Relaxed structures from a DFT study of Ir on Hf's site in HfO2 (Pca21)

They can include metastable forms and reference structures, such as a clean host or a free molecule. Learned potentials proposed many of the starting structures, and made any amorphous part.

A periodic cell (Hf31IrO64, charge +2, net moment 3 μB), relaxed in DD-RSH-CAM:
96
Lattice="10.4923 0 0 5.2462 -10.0601 0 5.2462 0 -10.1175" pbc="T T T"
Hf 15.903 -8.862 -10.081
Hf 13.317 -6.149 -10.074
Hf 10.668 -3.901 -10.107
Hf 8.11 -1.262 -10.056
Hf 18.432 -6.203 -10.032
Ir 10.916 -8.83 -9.914
O 20.006 -9.84 -9.049
O 6.768 -0.065 -8.887
O 14.618 -9.907 -8.833
O 11.897 -5.21 -8.816
O 17.138 -5.183 -8.827
O 9.266 -4.824 -8.832
O 14.521 -4.825 -8.837
O 12.006 -0.111 -8.828
O 6.004 -2.794 -8.359
O 11.241 -2.82 -8.376
O 11.187 -7.863 -8.312
O 16.466 -7.817 -8.327
O 8.598 -7.179 -8.299
O 13.833 -7.194 -8.306
O 8.616 -2.168 -8.288
O 13.85 -2.127 -8.308
Hf 12.942 -3.815 -7.554
Hf 5.085 -1.181 -7.582
Hf 13.058 -8.865 -7.504
Hf 18.174 -8.807 -7.534
Hf 15.556 -6.176 -7.538
Hf 10.287 -6.113 -7.519
Hf 7.689 -3.834 -7.549
Hf 10.387 -1.181 -7.547
O 9.084 -9.863 -6.4
O 6.475 -0.158 -6.363
O 14.352 -9.88 -6.316
O 6.436 -5.185 -6.303
O 11.681 -5.167 -6.288
O 9.058 -4.843 -6.305
O 14.3 -4.838 -6.3
O 11.703 -0.148 -6.286
O 7.128 -7.859 -5.777
O 12.384 -7.858 -5.805
O 9.752 -7.206 -5.794
O 14.997 -7.216 -5.784
O 7.123 -2.835 -5.8
O 12.371 -2.807 -5.809
O 4.519 -2.152 -5.81
O 9.77 -2.179 -5.804
Hf 10.649 -8.884 -5.069
Hf 8.029 -1.176 -5.059
Hf 13.269 -1.153 -5.056
Hf 15.89 -8.881 -5.013
Hf 8.028 -6.202 -5.023
Hf 13.264 -6.194 -5.022
Hf 5.39 -3.82 -5.041
Hf 10.651 -3.818 -4.994
O 9.248 -9.862 -3.816
O 14.501 -9.881 -3.829
O 6.63 -5.212 -3.782
O 11.911 -5.205 -3.763
O 9.274 -4.878 -3.785
O 14.524 -4.847 -3.782
O 6.619 -0.202 -3.811
O 11.891 -0.197 -3.737
O 11.175 -7.871 -3.297
O 5.949 -2.858 -3.253
O 3.327 -2.206 -3.305
O 8.587 -2.24 -3.336
O 5.966 -7.869 -3.248
O 8.547 -7.211 -3.23
O 13.849 -7.224 -3.234
O 11.201 -2.862 -3.226
Hf 5.09 -6.184 -2.591
Hf 7.678 -8.893 -2.526
Hf 12.893 -8.903 -2.54
Hf 10.314 -6.213 -2.514
Hf 7.694 -3.86 -2.532
Hf 12.936 -3.857 -2.503
Hf 5.032 -1.183 -2.538
Hf 10.224 -1.171 -2.506
O 8.79 -0.06 -1.432
O 8.939 -9.965 -1.267
O 9.067 -4.846 -1.255
O 6.18 -10.03 -1.221
O 6.442 -5.302 -1.235
O 11.673 -5.2 -1.234
O 3.828 -5.042 -1.232
O 6.291 -0.158 -1.242
O 7.128 -2.886 -0.76
O 1.89 -2.821 -0.751
O 4.498 -2.273 -0.766
O 12.42 -7.866 -0.74
O 9.744 -7.227 -0.74
O 9.746 -2.211 -0.74
O 7.197 -7.939 -0.584
O 4.646 -7.568 -0.616
Hf 10.642 -3.833 -0.002
Hf 7.982 -1.211 -0.017

A periodic cell (Hf31IrO64, charge +1, net moment 2 μB), relaxed in DD-RSH-CAM:
96
Lattice="10.4923 0 0 5.2462 -10.0601 0 5.2462 0 -10.1175" pbc="T T T"
Hf 15.893 -8.869 -10.093
Hf 13.311 -6.152 -10.075
Hf 10.666 -3.883 -10.104
Hf 15.893 -3.838 -10.114
Hf 8.068 -1.223 -10.088
Hf 18.459 -6.214 -10.042
Ir 10.904 -8.8 -9.936
O 19.896 -9.833 -8.982
O 6.715 -0.074 -8.886
O 14.571 -9.889 -8.849
O 11.903 -5.206 -8.821
O 17.148 -5.186 -8.833
O 9.274 -4.827 -8.835
O 14.529 -4.829 -8.834
O 11.955 -0.138 -8.842
O 5.988 -2.795 -8.351
O 11.221 -2.83 -8.353
O 16.464 -7.839 -8.327
O 8.572 -7.163 -8.282
O 13.834 -7.188 -8.297
O 8.589 -2.157 -8.31
O 13.834 -2.137 -8.3
O 11.169 -7.88 -8.207
Hf 18.203 -8.846 -7.578
Hf 7.692 -3.831 -7.557
Hf 12.94 -3.823 -7.554
Hf 5.065 -1.151 -7.604
Hf 10.357 -1.168 -7.571
Hf 13.012 -8.853 -7.519
Hf 15.567 -6.189 -7.547
Hf 10.296 -6.145 -7.526
O 9.082 -9.866 -6.365
O 6.47 -0.173 -6.355
O 14.346 -9.875 -6.33
O 6.438 -5.188 -6.308
O 11.685 -5.18 -6.29
O 9.056 -4.843 -6.305
O 14.305 -4.841 -6.302
O 11.709 -0.167 -6.31
O 7.149 -7.872 -5.793
O 12.402 -7.874 -5.769
O 9.765 -7.197 -5.76
O 15.013 -7.208 -5.778
O 7.136 -2.842 -5.793
O 12.379 -2.827 -5.793
O 4.522 -2.158 -5.809
O 9.772 -2.181 -5.817
Hf 10.654 -8.887 -5.061
Hf 8.037 -1.172 -5.064
Hf 13.276 -1.164 -5.059
Hf 15.905 -8.886 -5.042
Hf 8.027 -6.21 -5.029
Hf 13.275 -6.195 -5.021
Hf 5.397 -3.821 -5.048
Hf 10.647 -3.825 -5.004
O 9.258 -9.872 -3.81
O 14.515 -9.879 -3.837
O 6.635 -5.213 -3.781
O 11.91 -5.21 -3.768
O 9.276 -4.874 -3.784
O 14.53 -4.849 -3.782
O 6.631 -0.202 -3.809
O 11.896 -0.196 -3.764
O 5.965 -7.871 -3.264
O 11.172 -7.878 -3.278
O 5.948 -2.858 -3.254
O 3.326 -2.204 -3.292
O 8.588 -2.233 -3.333
O 8.545 -7.209 -3.223
O 13.844 -7.215 -3.224
O 11.199 -2.862 -3.231
Hf 5.094 -6.196 -2.573
Hf 7.669 -8.899 -2.525
Hf 12.905 -8.901 -2.537
Hf 10.31 -6.214 -2.514
Hf 7.696 -3.853 -2.529
Hf 12.934 -3.863 -2.505
Hf 5.042 -1.182 -2.533
Hf 10.247 -1.16 -2.499
O 8.821 -0.045 -1.431
O 8.976 -9.94 -1.271
O 9.066 -4.844 -1.255
O 6.315 -0.157 -1.252
O 6.443 -5.281 -1.237
O 11.676 -5.205 -1.24
O 3.827 -5.013 -1.238
O 1.021 -0.036 -1.241
O 7.13 -2.872 -0.755
O 4.494 -2.25 -0.757
O 12.416 -7.873 -0.731
O 9.754 -7.215 -0.73
O 1.895 -2.834 -0.749
O 9.752 -2.213 -0.735
O 7.212 -7.926 -0.606
O 4.636 -7.501 -0.616
Hf 8.003 -1.186 -0.01

A periodic cell (Hf31IrO64, net moment 1 μB), relaxed in DD-RSH-CAM:
96
Lattice="10.4923 0 0 5.2462 -10.0601 0 5.2462 0 -10.1175" pbc="T T T"
Hf 15.883 -8.871 -10.1
Hf 18.539 -6.255 -10.077
Hf 13.284 -6.171 -10.091
Hf 10.659 -3.858 -10.105
Hf 15.906 -3.858 -10.113
Hf 8.032 -1.192 -10.098
Hf 13.264 -1.176 -10.116
Ir 10.865 -8.812 -9.93
O 14.54 -9.884 -8.851
O 19.844 -9.842 -8.935
O 6.667 -0.127 -8.852
O 11.906 -5.198 -8.828
O 17.16 -5.208 -8.845
O 9.284 -4.828 -8.83
O 14.531 -4.836 -8.836
O 11.926 -0.157 -8.846
O 11.19 -7.861 -8.253
O 16.455 -7.866 -8.318
O 8.575 -7.173 -8.274
O 13.83 -7.201 -8.314
O 5.971 -2.825 -8.336
O 11.213 -2.836 -8.332
O 8.574 -2.161 -8.315
O 13.828 -2.147 -8.293
Hf 18.206 -8.867 -7.589
Hf 15.571 -6.197 -7.565
Hf 7.687 -3.847 -7.57
Hf 12.944 -3.834 -7.556
Hf 5.066 -1.157 -7.6
Hf 10.337 -1.171 -7.578
Hf 12.987 -8.867 -7.541
Hf 10.302 -6.151 -7.54
O 9.078 -9.877 -6.35
O 14.331 -9.882 -6.333
O 6.437 -5.201 -6.312
O 11.686 -5.184 -6.299
O 9.057 -4.848 -6.307
O 14.31 -4.849 -6.302
O 6.461 -0.176 -6.335
O 11.704 -0.178 -6.315
O 7.156 -7.881 -5.795
O 12.401 -7.874 -5.782
O 9.773 -7.199 -5.768
O 15.014 -7.22 -5.796
O 7.141 -2.851 -5.789
O 12.389 -2.838 -5.783
O 4.525 -2.171 -5.791
O 9.773 -2.182 -5.813
Hf 10.653 -8.885 -5.054
Hf 15.908 -8.89 -5.052
Hf 8.036 -1.18 -5.055
Hf 8.025 -6.212 -5.031
Hf 13.288 -6.204 -5.022
Hf 5.401 -3.846 -5.032
Hf 10.652 -3.831 -5.012
Hf 13.281 -1.169 -5.049
O 9.27 -9.879 -3.804
O 14.527 -9.883 -3.831
O 6.658 -5.207 -3.779
O 11.913 -5.208 -3.781
O 9.286 -4.87 -3.785
O 14.538 -4.868 -3.768
O 6.645 -0.193 -3.799
O 11.901 -0.193 -3.764
O 5.961 -7.872 -3.29
O 11.179 -7.879 -3.275
O 5.951 -2.849 -3.254
O 3.328 -2.198 -3.275
O 8.589 -2.219 -3.314
O 8.558 -7.21 -3.236
O 13.83 -7.219 -3.238
O 11.199 -2.859 -3.237
Hf 7.659 -8.881 -2.509
Hf 12.918 -8.9 -2.523
Hf 5.085 -6.245 -2.485
Hf 10.317 -6.211 -2.515
Hf 7.694 -3.853 -2.521
Hf 12.94 -3.868 -2.507
Hf 5.048 -1.178 -2.525
Hf 10.27 -1.161 -2.493
O 8.87 -0.011 -1.401
O 8.995 -9.914 -1.267
O 11.688 -5.211 -1.256
O 9.067 -4.849 -1.256
O 6.338 -0.157 -1.255
O 6.449 -5.21 -1.248
O 3.823 -4.926 -1.236
O 1.08 -0.071 -1.227
O 7.16 -7.857 -0.697
O 12.388 -7.885 -0.728
O 4.582 -7.325 -0.676
O 9.754 -7.21 -0.732
O 1.896 -2.834 -0.745
O 7.132 -2.845 -0.746
O 4.498 -2.209 -0.738
O 9.761 -2.213 -0.725

A periodic cell (Hf31IrO64, charge -1), relaxed in DD-RSH-CAM:
96
Lattice="10.4923 0 0 5.2462 -10.0601 0 5.2462 0 -10.1175" pbc="T T T"
Hf 15.891 -8.87 -10.108
Hf 18.585 -6.264 -10.092
Hf 13.29 -6.176 -10.104
Hf 10.659 -3.852 -10.115
Hf 15.923 -3.87 -10.115
Ir 10.939 -8.815 -9.868
O 14.54 -9.883 -8.871
O 19.852 -9.859 -8.921
O 17.165 -5.219 -8.852
O 11.93 -0.165 -8.86
O 11.905 -5.21 -8.835
O 9.289 -4.824 -8.838
O 14.534 -4.838 -8.841
O 6.688 -0.178 -8.825
O 16.453 -7.883 -8.31
O 8.568 -7.166 -8.268
O 13.823 -7.199 -8.316
O 5.966 -2.846 -8.328
O 11.222 -2.842 -8.334
O 8.58 -2.169 -8.328
O 13.835 -2.158 -8.289
O 11.15 -7.886 -8.087
Hf 12.958 -8.86 -7.553
Hf 18.225 -8.877 -7.608
Hf 15.58 -6.201 -7.58
Hf 7.692 -3.849 -7.585
Hf 12.95 -3.844 -7.561
Hf 5.082 -1.157 -7.606
Hf 10.328 -1.172 -7.599
Hf 10.302 -6.156 -7.534
O 9.086 -9.876 -6.349
O 14.336 -9.882 -6.35
O 6.441 -5.207 -6.316
O 11.695 -5.188 -6.302
O 14.321 -4.85 -6.309
O 9.055 -4.843 -6.303
O 6.464 -0.183 -6.32
O 11.715 -0.184 -6.343
O 7.174 -7.89 -5.8
O 15.03 -7.213 -5.8
O 7.149 -2.853 -5.796
O 12.399 -2.845 -5.782
O 4.534 -2.172 -5.786
O 9.784 -2.18 -5.823
O 12.437 -7.898 -5.729
O 9.785 -7.18 -5.726
Hf 10.665 -8.879 -5.059
Hf 15.919 -8.896 -5.074
Hf 8.041 -1.178 -5.066
Hf 13.291 -1.171 -5.058
Hf 8.03 -6.217 -5.025
Hf 13.302 -6.203 -5.02
Hf 5.412 -3.849 -5.033
Hf 10.656 -3.832 -5.017
O 9.275 -9.876 -3.811
O 14.535 -9.878 -3.845
O 6.675 -5.196 -3.785
O 11.919 -5.21 -3.787
O 9.296 -4.868 -3.784
O 14.546 -4.87 -3.771
O 6.653 -0.198 -3.797
O 11.902 -0.188 -3.806
O 5.965 -7.872 -3.304
O 11.179 -7.891 -3.257
O 5.955 -2.847 -3.253
O 3.327 -2.187 -3.27
O 8.598 -2.225 -3.333
O 8.557 -7.205 -3.218
O 13.829 -7.213 -3.231
O 11.203 -2.858 -3.243
Hf 7.649 -8.894 -2.509
Hf 12.927 -8.905 -2.525
Hf 5.085 -6.267 -2.455
Hf 10.325 -6.214 -2.52
Hf 12.949 -3.865 -2.513
Hf 7.704 -3.848 -2.528
Hf 5.058 -1.17 -2.532
Hf 10.291 -1.147 -2.49
O 8.86 -0.04 -1.429
O 9.022 -9.898 -1.279
O 6.465 -5.2 -1.252
O 11.706 -5.216 -1.269
O 9.079 -4.848 -1.262
O 6.344 -0.155 -1.26
O 1.132 -0.13 -1.27
O 3.835 -4.884 -1.245
O 7.207 -7.865 -0.702
O 12.411 -7.899 -0.72
O 4.599 -7.254 -0.677
O 9.791 -7.188 -0.718
O 1.911 -2.851 -0.738
O 7.144 -2.843 -0.746
O 4.51 -2.193 -0.74
O 9.778 -2.224 -0.725
Hf 2.775 -1.172 -0.007
Hf 8.043 -1.175 -0.001

A periodic cell (Hf31IrO64, charge -2, net moment 1 μB), relaxed in DD-RSH-CAM:
96
Lattice="10.4923 0 0 5.2462 -10.0601 0 5.2462 0 -10.1175" pbc="T T T"
Hf 18.556 -6.229 -10.104
Hf 15.914 -3.872 -10.111
Ir 10.826 -8.665 -9.833
O 14.521 -9.889 -8.891
O 19.755 -9.809 -8.909
O 9.259 -4.814 -8.853
O 11.893 -0.181 -8.891
O 6.647 -0.147 -8.871
O 11.873 -5.247 -8.825
O 17.132 -5.219 -8.844
O 14.508 -4.845 -8.844
O 16.428 -7.891 -8.311
O 13.773 -7.206 -8.308
O 11.208 -2.863 -8.33
O 5.949 -2.841 -8.316
O 8.567 -2.163 -8.308
O 13.828 -2.152 -8.31
O 8.548 -7.144 -8.247
Hf 12.937 -8.894 -7.553
Hf 18.208 -8.886 -7.634
O 11.116 -7.988 -7.626
Hf 15.563 -6.202 -7.583
Hf 12.946 -3.852 -7.579
Hf 7.685 -3.847 -7.592
Hf 10.318 -1.175 -7.619
Hf 5.077 -1.112 -7.649
Hf 10.286 -6.188 -7.506
O 9.101 -9.862 -6.363
O 14.356 -9.89 -6.364
O 11.726 -0.185 -6.386
O 6.434 -5.21 -6.318
O 11.71 -5.209 -6.292
O 9.064 -4.844 -6.314
O 14.319 -4.844 -6.318
O 6.502 -0.251 -6.326
O 7.185 -7.892 -5.802
O 15.048 -7.193 -5.797
O 7.173 -2.883 -5.773
O 12.408 -2.851 -5.793
O 4.547 -2.167 -5.812
O 9.799 -2.182 -5.816
O 12.545 -7.979 -5.571
O 9.788 -7.112 -5.614
Hf 10.699 -8.851 -5.124
Hf 15.926 -8.898 -5.099
Hf 8.053 -1.185 -5.068
Hf 13.309 -1.163 -5.085
Hf 8.015 -6.214 -5.013
Hf 13.313 -6.203 -5.006
Hf 5.412 -3.841 -5.045
Hf 10.665 -3.844 -5.021
O 14.538 -9.874 -3.857
O 11.898 -0.163 -3.887
O 9.287 -9.869 -3.841
O 6.669 -5.192 -3.772
O 11.922 -5.206 -3.779
O 14.554 -4.868 -3.78
O 9.29 -4.85 -3.78
O 6.653 -0.2 -3.811
O 5.952 -7.886 -3.307
O 5.956 -2.839 -3.26
O 3.336 -2.182 -3.29
O 8.599 -2.214 -3.315
O 11.167 -7.906 -3.232
O 8.54 -7.19 -3.195
O 13.831 -7.19 -3.197
O 11.207 -2.858 -3.245
Hf 12.937 -8.904 -2.551
Hf 5.072 -1.145 -2.558
Hf 7.655 -8.928 -2.53
Hf 5.089 -6.259 -2.462
Hf 10.307 -6.227 -2.523
Hf 7.704 -3.839 -2.521
Hf 12.948 -3.848 -2.505
Hf 10.326 -1.141 -2.498
O 14.174 -10.057 -1.43
O 1.402 -0.401 -1.423
O 9.114 -9.837 -1.289
O 11.694 -5.233 -1.267
O 3.83 -4.853 -1.264
O 9.061 -4.853 -1.257
O 6.405 -0.173 -1.283
O 6.451 -5.185 -1.247
O 7.15 -7.859 -0.779
O 4.517 -2.176 -0.755
O 12.414 -7.906 -0.715
O 4.549 -7.163 -0.667
O 9.78 -7.179 -0.693
O 1.943 -2.927 -0.676
O 7.147 -2.84 -0.735
O 9.794 -2.207 -0.727
Hf 10.652 -8.884 -0.02
Hf 8.004 -6.215 0
Hf 5.393 -3.851 0.001
Hf 2.774 -1.151 -0.047
Hf 8.048 -1.151 -0.026

A periodic cell (Hf31IrO64, charge -3), relaxed in DD-RSH-CAM:
96
Lattice="10.4923 0 0 5.2462 -10.0601 0 5.2462 0 -10.1175" pbc="T T T"
Hf 13.269 -6.196 -10.103
Hf 18.543 -6.205 -10.094
Hf 10.639 -3.863 -10.109
Hf 15.909 -3.842 -10.082
Hf 8.025 -1.16 -10.071
Hf 13.296 -1.175 -10.068
O 14.531 -9.901 -8.878
O 11.841 -0.22 -8.885
O 19.648 -9.968 -8.808
O 11.885 -5.236 -8.84
O 17.133 -5.229 -8.826
O 14.517 -4.874 -8.846
O 9.26 -4.837 -8.839
O 6.733 -0.304 -8.724
O 16.44 -7.904 -8.35
O 8.558 -7.187 -8.301
O 13.811 -7.231 -8.346
O 5.938 -2.874 -8.293
O 11.202 -2.877 -8.304
O 13.84 -2.257 -8.325
O 8.607 -2.227 -8.282
O 11.196 -7.897 -7.859
Hf 18.229 -8.928 -7.67
Hf 12.876 -8.898 -7.582
Hf 15.56 -6.229 -7.597
Hf 7.683 -3.875 -7.554
Hf 12.93 -3.876 -7.567
Hf 10.307 -1.19 -7.602
Hf 5.09 -1.102 -7.638
Hf 10.273 -6.235 -7.517
O 14.335 -9.904 -6.36
O 11.729 -0.21 -6.366
O 9.097 -9.855 -6.315
O 6.397 -5.214 -6.296
O 11.68 -5.218 -6.283
O 9.014 -4.869 -6.272
O 14.303 -4.855 -6.318
O 6.451 -0.199 -6.266
O 17.674 -7.892 -5.932
O 15 -7.225 -5.854
O 12.404 -2.86 -5.772
O 7.157 -2.841 -5.779
O 4.526 -2.165 -5.784
O 9.788 -2.183 -5.776
O 9.758 -7.16 -5.657
O 12.482 -7.945 -5.597
Hf 10.672 -8.861 -5.06
Hf 15.945 -8.878 -5.135
Hf 8.039 -1.153 -5.062
Hf 13.306 -1.168 -5.068
Hf 7.948 -6.285 -4.967
Hf 13.301 -6.203 -5.028
Hf 10.647 -3.854 -5.016
Hf 5.416 -3.829 -5.03
O 9.286 -9.886 -3.809
O 14.537 -9.833 -3.846
O 11.933 -5.198 -3.764
O 6.726 -5.074 -3.787
O 14.567 -4.868 -3.784
O 9.314 -4.843 -3.751
O 6.665 -0.177 -3.777
O 11.884 -0.122 -3.843
O 6.163 -7.602 -3.654
O 3.326 -2.173 -3.261
O 8.596 -2.156 -3.281
O 11.194 -7.886 -3.21
O 8.613 -7.208 -3.201
O 13.855 -7.193 -3.24
O 5.955 -2.802 -3.242
O 11.21 -2.826 -3.242
Hf 7.639 -8.876 -2.51
Hf 12.948 -8.873 -2.541
Hf 5.101 -6.282 -2.487
Hf 10.325 -6.199 -2.502
Hf 7.718 -3.808 -2.501
Hf 12.948 -3.834 -2.49
Hf 5.068 -1.141 -2.513
Hf 10.322 -1.104 -2.51
O 14.211 -9.955 -1.315
O 9.09 -9.832 -1.274
O 6.455 -5.194 -1.266
O 3.837 -4.804 -1.259
O 1.37 -0.409 -1.296
O 6.432 -0.168 -1.274
O 11.697 -5.212 -1.245
O 9.071 -4.839 -1.245
Ir 5.428 -8.822 -0.996
O 7.166 -7.831 -0.786
O 12.411 -7.886 -0.727
O 9.784 -7.178 -0.703
O 4.503 -7.086 -0.717
O 1.939 -2.917 -0.658
O 7.141 -2.857 -0.707
O 4.533 -2.162 -0.72
O 9.781 -2.192 -0.742
Hf 10.643 -8.889 -0.017

A periodic cell (Hf31IrO64, charge +1), relaxed in DD-RSH-CAM:
96
Lattice="10.4923 0 0 5.2462 -10.0601 0 5.2462 0 -10.1175" pbc="T T T"
Ir 10.697 -8.925 -10.064
Hf 15.904 -8.887 -10.102
Hf 13.259 -6.207 -10.094
Hf 18.519 -6.237 -10.069
Hf 10.665 -3.856 -10.093
Hf 15.895 -3.856 -10.106
Hf 8.055 -1.203 -10.094
Hf 13.296 -1.163 -10.103
O 19.807 -9.819 -8.889
O 6.59 -0.152 -8.903
O 14.521 -9.886 -8.842
O 11.894 -5.208 -8.834
O 17.14 -5.203 -8.845
O 14.51 -4.851 -8.846
O 9.278 -4.838 -8.835
O 11.917 -0.167 -8.836
O 11.182 -7.898 -8.49
O 16.435 -7.869 -8.329
O 8.561 -7.179 -8.27
O 13.801 -7.213 -8.318
O 5.951 -2.845 -8.317
O 11.194 -2.845 -8.307
O 8.56 -2.156 -8.303
O 13.816 -2.139 -8.313
Hf 12.958 -8.897 -7.581
Hf 18.172 -8.858 -7.557
Hf 10.302 -6.183 -7.575
Hf 15.554 -6.2 -7.57
Hf 7.684 -3.854 -7.567
Hf 12.933 -3.84 -7.567
Hf 5.062 -1.179 -7.575
Hf 10.33 -1.175 -7.553
O 9.058 -9.89 -6.337
O 14.3 -9.879 -6.314
O 6.436 -5.203 -6.313
O 11.685 -5.195 -6.319
O 9.071 -4.857 -6.32
O 14.305 -4.851 -6.311
O 6.448 -0.172 -6.346
O 11.682 -0.169 -6.291
O 12.361 -7.851 -5.864
O 7.138 -7.874 -5.78
O 9.767 -7.22 -5.807
O 15.001 -7.22 -5.797
O 7.147 -2.854 -5.777
O 12.392 -2.84 -5.787
O 4.525 -2.178 -5.786
O 9.768 -2.175 -5.775
Hf 10.654 -8.885 -5.052
Hf 15.895 -8.874 -5.031
Hf 8.028 -6.203 -5.044
Hf 13.277 -6.205 -5.048
Hf 5.403 -3.854 -5.027
Hf 10.66 -3.849 -5.038
Hf 8.028 -1.182 -5.038
Hf 13.28 -1.179 -5.032
O 9.285 -9.879 -3.795
O 14.525 -9.89 -3.773
O 6.662 -5.21 -3.776
O 11.912 -5.207 -3.787
O 9.284 -4.851 -3.785
O 14.537 -4.868 -3.77
O 6.661 -0.164 -3.797
O 11.913 -0.193 -3.734
O 5.97 -7.874 -3.277
O 11.224 -7.868 -3.276
O 8.583 -7.211 -3.26
O 13.841 -7.222 -3.265
O 11.211 -2.853 -3.25
O 3.347 -2.193 -3.256
O 5.97 -2.845 -3.25
O 8.586 -2.167 -3.233
Hf 7.691 -8.863 -2.515
Hf 12.949 -8.865 -2.512
Hf 5.092 -6.234 -2.496
Hf 10.318 -6.205 -2.511
Hf 7.697 -3.853 -2.502
Hf 12.951 -3.869 -2.511
Hf 5.073 -1.177 -2.524
Hf 10.317 -1.185 -2.512
O 9.058 -9.905 -1.262
O 11.684 -5.206 -1.254
O 9.067 -4.862 -1.25
O 6.483 -0.185 -1.263
O 14.426 -9.803 -1.213
O 6.449 -5.21 -1.247
O 3.824 -4.923 -1.238
O 1.153 -0.097 -1.192
O 7.053 -7.898 -0.724
O 12.367 -7.872 -0.738
O 4.532 -7.308 -0.665
O 9.716 -7.245 -0.744
O 1.894 -2.833 -0.743
O 7.156 -2.849 -0.708
O 4.523 -2.195 -0.729
O 9.766 -2.17 -0.73
